Relaxed structures: Pb2TiSnO6

Biaxial strain was applied to Pb2TiSnO6 in the (110) plane. Positive strain is tensile. The atoms and the rest of the lattice relaxed, so that the only stress is the imposed one.

Pb2TiSnO6 (I4/m), -0.5% biaxial strain in the (110) plane, relaxed in LDA (VASP):
{"group": "C2/m", "cell": {"a": 7.836, "b": 7.973, "c": 5.566, "beta": 134.73}, "sites": [["O", "4g", 0, 0.2437, 0], ["O", "4i", 0.2036, 0, 0.4872], ["O", "4i", 0.2166, 0.5, 0.9202], ["Pb", "4h", 0, 0.2498, 0.5], ["Sn", "2b", 0, 0.5, 0], ["Ti", "2a", 0, 0, 0]]}

Pb2TiSnO6 (I4/m), +0.5% biaxial strain in the (110) plane, relaxed in LDA (VASP):
{"group": "C2/m", "cell": {"a": 7.844, "b": 8.053, "c": 5.572, "beta": 134.74}, "sites": [["O", "4g", 0, 0.2438, 0], ["O", "4i", 0.2025, 0, 0.487], ["O", "4i", 0.2158, 0.5, 0.9182], ["Pb", "4h", 0, 0.2497, 0.5], ["Sn", "2b", 0, 0.5, 0], ["Ti", "2a", 0, 0, 0]]}

Pb2TiSnO6 (I4/m), +1% biaxial strain in the (110) plane, relaxed in LDA (VASP):
{"group": "C2/m", "cell": {"a": 7.814, "b": 8.093, "c": 5.574, "beta": 134.49}, "sites": [["O", "4g", 0, 0.2438, 0], ["O", "4i", 0.2019, 0, 0.4871], ["O", "4i", 0.2155, 0.5, 0.9175], ["Pb", "4h", 0, 0.2492, 0.5], ["Sn", "2b", 0, 0.5, 0], ["Ti", "2a", 0, 0, 0]]}

Pb2TiSnO6 (I4/m), +1% biaxial strain in the (110) plane, other dimensions held, relaxed in LDA (VASP):
{"group": "C2/m", "cell": {"a": 7.875, "b": 8.093, "c": 5.597, "beta": 134.71}, "sites": [["O", "4g", 0, 0.2438, 0], ["O", "4i", 0.2029, 0, 0.487], ["O", "4i", 0.2164, 0.5, 0.9194], ["Pb", "4h", 0, 0.2495, 0.5], ["Sn", "2b", 0, 0.5, 0], ["Ti", "2a", 0, 0, 0]]}
